Relaxed structures: CoPt4Ni3

Hydrostatic pressure was applied to CoPt4Ni3. The atoms and the lattice relaxed at each pressure.

CoPt4Ni3 (I4/mmm), spin-polarized, relaxed in WC (GPAW):
{"group": "I4/mmm", "cell": {"a": 3.797, "c": 14.429}, "sites": [["Co", "2a", 0, 0, 0], ["Ni", "2b", 0, 0, 0.5], ["Ni", "4e", 0, 0, 0.2509], ["Pt", "8g", 0, 0.5, 0.1247]]}

CoPt4Ni3 (I4/mmm), spin-polarized, relaxed in TPSS (VASP):
{"group": "I4/mmm", "cell": {"a": 3.815, "c": 14.438}, "sites": [["Co", "2a", 0, 0, 0], ["Ni", "2b", 0, 0, 0.5], ["Ni", "4e", 0, 0, 0.2512], ["Pt", "8g", 0, 0.5, 0.125]]}

CoPt4Ni3 (I4/mmm), at 1.5 GPa, spin-polarized, relaxed in PBEsol (VASP):
{"group": "I4/mmm", "cell": {"a": 3.777, "c": 14.344}, "sites": [["Co", "2a", 0, 0, 0], ["Ni", "2b", 0, 0, 0.5], ["Ni", "4e", 0, 0, 0.251], ["Pt", "8g", 0, 0.5, 0.1246]]}

CoPt4Ni3 (I4/mmm), at 1.5 GPa, spin-polarized, relaxed in TPSS (VASP):
{"group": "I4/mmm", "cell": {"a": 3.808, "c": 14.4}, "sites": [["Co", "2a", 0, 0, 0], ["Ni", "2b", 0, 0, 0.5], ["Ni", "4e", 0, 0, 0.2512], ["Pt", "8g", 0, 0.5, 0.125]]}

CoPt4Ni3 (I4/mmm), at 3 GPa, spin-polarized, relaxed in PBEsol (VASP):
{"group": "I4/mmm", "cell": {"a": 3.771, "c": 14.31}, "sites": [["Co", "2a", 0, 0, 0], ["Ni", "2b", 0, 0, 0.5], ["Ni", "4e", 0, 0, 0.2509], ["Pt", "8g", 0, 0.5, 0.1247]]}

CoPt4Ni3 (I4/mmm), at 3 GPa, spin-polarized, relaxed in TPSS (VASP):
{"group": "I4/mmm", "cell": {"a": 3.801, "c": 14.364}, "sites": [["Co", "2a", 0, 0, 0], ["Ni", "2b", 0, 0, 0.5], ["Ni", "4e", 0, 0, 0.2511], ["Pt", "8g", 0, 0.5, 0.125]]}

CoPt4Ni3 (I4/mmm), at 4.5 GPa, spin-polarized, relaxed in PBEsol (VASP) (doubtful):
{"group": "I4/mmm", "cell": {"a": 3.765, "c": 14.276}, "sites": [["Co", "2a", 0, 0, 0], ["Ni", "2b", 0, 0, 0.5], ["Ni", "4e", 0, 0, 0.2509], ["Pt", "8g", 0, 0.5, 0.1247]]}

CoPt4Ni3 (I4/mmm), at 4.5 GPa, spin-polarized, relaxed in WC (GPAW):
{"group": "I4/mmm", "cell": {"a": 3.778, "c": 14.324}, "sites": [["Co", "2a", 0, 0, 0], ["Ni", "2b", 0, 0, 0.5], ["Ni", "4e", 0, 0, 0.2509], ["Pt", "8g", 0, 0.5, 0.1248]]}

CoPt4Ni3 (I4/mmm), at 4.5 GPa, spin-polarized, relaxed in TPSS (VASP):
{"group": "I4/mmm", "cell": {"a": 3.795, "c": 14.328}, "sites": [["Co", "2a", 0, 0, 0], ["Ni", "2b", 0, 0, 0.5], ["Ni", "4e", 0, 0, 0.2511], ["Pt", "8g", 0, 0.5, 0.125]]}
